Relaxed structures: Sc4InN5

Biaxial strain was applied to Sc4InN5 in the (0001) plane. Positive strain is tensile. Indices refer to the conventional cell of the ordered crystal (R-3m). On the cubic axes of the simpler crystal in which Sc and In aren't told apart, (0001) is of the type {111}. The atoms and the rest of the lattice relaxed, so that the only stress is the imposed one.

Sc4InN5 (R-3m), +2.4% biaxial strain in the (0001) plane, relaxed in PBE (VASP):
{"group": "R-3m", "cell": {"a": 3.308, "c": 38.846}, "sites": [["In", "3a", 0, 0, 0], ["N", "3b", 0, 0, 0.5], ["N", "6c", 0, 0, 0.1005], ["N", "6c", 0, 0, 0.2979], ["Sc", "6c", 0, 0, 0.1998], ["Sc", "6c", 0, 0, 0.4006]]}

Sc4InN5 (R-3m), +2.4% biaxial strain in the (0001) plane, other dimensions held, relaxed in PBE (VASP):
{"group": "R-3m", "cell": {"a": 3.308, "c": 39.277}, "sites": [["In", "3a", 0, 0, 0], ["N", "3b", 0, 0, 0.5], ["N", "6c", 0, 0, 0.1005], ["N", "6c", 0, 0, 0.2978], ["Sc", "6c", 0, 0, 0.1997], ["Sc", "6c", 0, 0, 0.4006]]}
